Relaxed structures: FeSi

Biaxial strain was applied to FeSi in the (111) plane. Positive strain is tensile. The atoms and the rest of the lattice relaxed, so that the only stress is the imposed one.

FeSi (P213), -2% biaxial strain in the (111) plane, relaxed in r2SCAN (VASP):
{"group": "R3", "cell": {"a": 6.104, "c": 7.713}, "sites": [["Fe", "3a", 0, 0, 0.1371], ["Fe", "9b", 0.018, 0.7592, 0.6202], ["Si", "3a", 0, 0, 0.8421], ["Si", "9b", 0.1064, 0.3954, 0.0534]]}

FeSi (P213), -2% biaxial strain in the (111) plane, relaxed in PBEsol (GPAW):
{"group": "R3", "cell": {"a": 6.13, "c": 7.755}, "sites": [["Fe", "3a", 0, 0, 0.1374], ["Fe", "9b", 0.0184, 0.7597, 0.6201], ["Si", "3a", 0, 0, 0.842], ["Si", "9b", 0.1065, 0.3954, 0.0535]]}

FeSi (P213), -2% biaxial strain in the (111) plane, relaxed in LDA (VASP):
{"group": "R3", "cell": {"a": 6.073, "c": 7.685}, "sites": [["Fe", "3a", 0, 0, 0.1373], ["Fe", "9b", 0.0183, 0.7597, 0.6201], ["Si", "3a", 0, 0, 0.8418], ["Si", "9b", 0.1066, 0.3952, 0.0535]]}

FeSi (P213), -2% biaxial strain in the (111) plane, relaxed in r2SCAN+rVV10 (VASP):
{"group": "R3", "cell": {"a": 6.096, "c": 7.703}, "sites": [["Fe", "3a", 0, 0, 0.1373], ["Fe", "9b", 0.0183, 0.7593, 0.6201], ["Si", "3a", 0, 0, 0.8422], ["Si", "9b", 0.1063, 0.3955, 0.0534]]}

FeSi (P213), -1% biaxial strain in the (111) plane, relaxed in r2SCAN (VASP):
{"group": "R3", "cell": {"a": 6.167, "c": 7.67}, "sites": [["Fe", "3a", 0, 0, 0.137], ["Fe", "9b", 0.017, 0.7586, 0.6206], ["Si", "3a", 0, 0, 0.8417], ["Si", "9b", 0.1061, 0.3948, 0.0532]]}

FeSi (P213), -1% biaxial strain in the (111) plane, relaxed in LDA (VASP):
{"group": "R3", "cell": {"a": 6.135, "c": 7.635}, "sites": [["Fe", "3a", 0, 0, 0.1372], ["Fe", "9b", 0.0173, 0.7589, 0.6205], ["Si", "3a", 0, 0, 0.8413], ["Si", "9b", 0.1063, 0.3945, 0.0533]]}

FeSi (P213), -1% biaxial strain in the (111) plane, relaxed in r2SCAN+rVV10 (VASP):
{"group": "R3", "cell": {"a": 6.158, "c": 7.659}, "sites": [["Fe", "3a", 0, 0, 0.1372], ["Fe", "9b", 0.0173, 0.7587, 0.6205], ["Si", "3a", 0, 0, 0.8418], ["Si", "9b", 0.1061, 0.3948, 0.0531]]}

FeSi (P213), +1% biaxial strain in the (111) plane, relaxed in r2SCAN (VASP):
{"group": "R3", "cell": {"a": 6.291, "c": 7.591}, "sites": [["Fe", "3a", 0, 0, 0.863], ["Fe", "9b", 0.0907, 0.6816, 0.0453], ["Si", "3a", 0, 0, 0.1593], ["Si", "9b", 0.0456, 0.2732, 0.6139]]}

FeSi (P213), +1% biaxial strain in the (111) plane, relaxed in LDA (VASP):
{"group": "R3", "cell": {"a": 6.259, "c": 7.546}, "sites": [["Fe", "3a", 0, 0, 0.8628], ["Fe", "9b", 0.0907, 0.6818, 0.0453], ["Si", "3a", 0, 0, 0.1597], ["Si", "9b", 0.046, 0.2734, 0.6138]]}

FeSi (P213), +1% biaxial strain in the (111) plane, relaxed in r2SCAN+rVV10 (VASP):
{"group": "R3", "cell": {"a": 6.282, "c": 7.58}, "sites": [["Fe", "3a", 0, 0, 0.8628], ["Fe", "9b", 0.0909, 0.6819, 0.0454], ["Si", "3a", 0, 0, 0.1592], ["Si", "9b", 0.0454, 0.2731, 0.614]]}

FeSi (P213), +2% biaxial strain in the (111) plane, relaxed in r2SCAN (VASP):
{"group": "R3", "cell": {"a": 6.354, "c": 7.554}, "sites": [["Fe", "3a", 0, 0, 0.8629], ["Fe", "9b", 0.0902, 0.6805, 0.0449], ["Si", "3a", 0, 0, 0.1598], ["Si", "9b", 0.0461, 0.2738, 0.6142]]}

FeSi (P213), +2% biaxial strain in the (111) plane, relaxed in LDA (VASP):
{"group": "R3", "cell": {"a": 6.321, "c": 7.505}, "sites": [["Fe", "3a", 0, 0, 0.8627], ["Fe", "9b", 0.0899, 0.6807, 0.0449], ["Si", "3a", 0, 0, 0.1602], ["Si", "9b", 0.0465, 0.274, 0.6141]]}

FeSi (P213), +2% biaxial strain in the (111) plane, relaxed in r2SCAN+rVV10 (VASP):
{"group": "R3", "cell": {"a": 6.345, "c": 7.543}, "sites": [["Fe", "3a", 0, 0, 0.8627], ["Fe", "9b", 0.0903, 0.6808, 0.045], ["Si", "3a", 0, 0, 0.1597], ["Si", "9b", 0.0459, 0.2737, 0.6142]]}

FeSi (P213), +2% biaxial strain in the (111) plane, other dimensions held, relaxed in r2SCAN (VASP):
{"group": "R3", "cell": {"a": 6.354, "c": 7.629}, "sites": [["Fe", "3a", 0, 0, 0.8639], ["Fe", "9b", 0.0899, 0.68, 0.0449], ["Si", "3a", 0, 0, 0.1599], ["Si", "9b", 0.0463, 0.2737, 0.6139]]}

FeSi (P213), +2% biaxial strain in the (111) plane, other dimensions held, relaxed in LDA (VASP):
{"group": "R3", "cell": {"a": 6.321, "c": 7.589}, "sites": [["Fe", "3a", 0, 0, 0.8639], ["Fe", "9b", 0.0897, 0.68, 0.0449], ["Si", "3a", 0, 0, 0.1603], ["Si", "9b", 0.0468, 0.2738, 0.6137]]}

FeSi (P213), +2% biaxial strain in the (111) plane, other dimensions held, relaxed in r2SCAN+rVV10 (VASP):
{"group": "R3", "cell": {"a": 6.345, "c": 7.618}, "sites": [["Fe", "3a", 0, 0, 0.8636], ["Fe", "9b", 0.0901, 0.6803, 0.0449], ["Si", "3a", 0, 0, 0.1598], ["Si", "9b", 0.0461, 0.2736, 0.6139]]}
